Crystal record: YbPdAu4 (F-43m)

This crystal was derived from YbPdCu4 (F-43m) by replacing Cu by Au.

Our DFT code relaxed the cell in r2SCAN, with our DFT code's soft PAW datasets, plane waves to 500 eV, Gaussian smearing of 0.1 eV. A copy was also relaxed with the hybrid HSE06 (our DFT code) and PBEsol (our DFT code).

Computing times, on virtual CPUs of a shared Intel Xeon server
Method | k-points | One run
r2SCAN (our DFT code) | 10×10×10 | 2.1 min on 4 CPUs
PBEsol (our DFT code) | 10×10×10 | 3.4 min on 1 CPU
MS1 (VASP) | 10×10×10 | not given
r2SCAN+SOC (our DFT code) | 10×10×10 | 5 min on 8 CPUs
HSE06 (our DFT code) | 8×8×8 | 3.7 min on 16 CPUs
One run is the wall time to compute the 6-atom cell from scratch, at fixed geometry with those k-points, plus any analysis of its bands, orbitals and charges, which differs between methods.

A machine-learned potential finds that this structure, once disturbed, distorts and gains at least 70 meV per atom. HSE06 tends to make a metal's bands too wide and its moments too large, so a GGA is often nearer to measurement. The density of states is a broadened average over interpolated bands, and can be 20% or more from the value at the Fermi level itself.

data_YbPdAu4
_symmetry_space_group_name_H-M 'F-43m'
_symmetry_Int_Tables_number 216
_cell_length_a 7.717
_cell_length_b 7.717
_cell_length_c 7.717
_cell_angle_alpha 90
_cell_angle_beta 90
_cell_angle_gamma 90
loop_
_atom_site_label
_atom_site_fract_x
_atom_site_fract_y
_atom_site_fract_z
Au1 0.1246 0.1246 0.6246
Pd1 0.25 0.25 0.25
Yb1 0 0 0

Formation energy (eV/atom): r2SCAN gives −0.474, HSE06 gives −0.442, PBEsol gives −0.417
Volume per atom (Å³): r2SCAN gives 19.15, HSE06 gives 19.55, PBEsol gives 18.63
Bulk modulus (GPa): PBEsol gives 136
Density of states at E_F (states/eV per atom): r2SCAN gives 2.25, HSE06 gives 0.19, PBEsol gives 2.48

It has no band gap in r2SCAN. It has none in HSE06 either. With 13×13×13 k-points in place of 10×10×10, r2SCAN gives a density of states at E_F of 2.82 states/eV per atom. In VASP, PBEsol gives a formation energy of −0.488 eV/atom (while in our DFT code it gives −0.417 eV/atom) and a density of states at E_F of 0.22 states/eV per atom (while in our DFT code it gives 2.48 states/eV per atom).

At 0 K, r2SCAN finds no imaginary vibration at the zone centre, though the machine-learned potential MACE-MPA-0 finds a vibration that is very soft or unstable.